Orthorhombic LiAgCl2 from first principles

This crystal was derived from NaCl (Fm-3m) by making a 2 + 2 superlattice of Na and Ag (110) planes, then replacing Na by Li.

The geometry is from PBEsol (our DFT code, 420 eV cutoff) under symmetry constraints. Single-point runs followed with the hybrid PBE0@PBE (GPAW). Values from the machine-learned potential PET-MAD-S 1.6 follow a separate relaxation.

Computing times, on virtual CPUs of a shared Intel Xeon (Granite Rapids) server
Method | k-points | One run
PBEsol (our DFT code) | 7×5×4 | 36 s on 1 CPU
r2SCAN (our DFT code) | 7×5×4 | 71 s on 1 CPU
PBE0@PBE (GPAW) | 4×3×2 | not given
PET-MAD-S 1.6 | n/a | under 1 s on 1 CPU
One run is the wall time to compute the 8-atom cell from scratch, at fixed geometry with those k-points, plus any analysis of its bands, orbitals and charges, which differs between methods.

The PBE0@PBE k-mesh misses a band edge, which was reached by a step of 0.31 eV along the PBEsol bands.

The crystal is orthorhombic (Pmmn). Its primitive cell in JSON:
{"lattice_angstrom": [[3.707, 0.0, 0.0], [0.0, 5.2663, 0.0], [0.0, 0.0, 7.6058]], "species": ["Ag", "Ag", "Li", "Li", "Cl", "Cl", "Cl", "Cl"], "fractional": [[0.0, 0.0, 0.9942], [0.5, 0.5, 0.2558], [0.0, 0.0, 0.5065], [0.5, 0.5, 0.7435], [0.0, 0.5, 0.9843], [0.0, 0.5, 0.5198], [0.5, 0.0, 0.2657], [0.5, 0.0, 0.7302]]}

Property | Method and value
Band gap (eV) | PBEsol gives 2.04, PBE0@PBE gives 4.48
Formation energy (eV/atom) | PBEsol gives −1.137, PET-MAD-S 1.6 gives −1.353
Volume per atom (Å³) | PBEsol gives 18.56, PET-MAD-S 1.6 gives 19.40
Mean static permittivity | PBEsol gives 18.8
Bulk modulus (GPa) | PBEsol gives 43, PET-MAD-S 1.6 gives 39

In PBEsol the gap is indirect; the valence edge is mainly Cl p and Ag d; the conduction edge is mainly Ag s and Cl s.

At 0 K, PBEsol finds no imaginary vibration at the zone centre.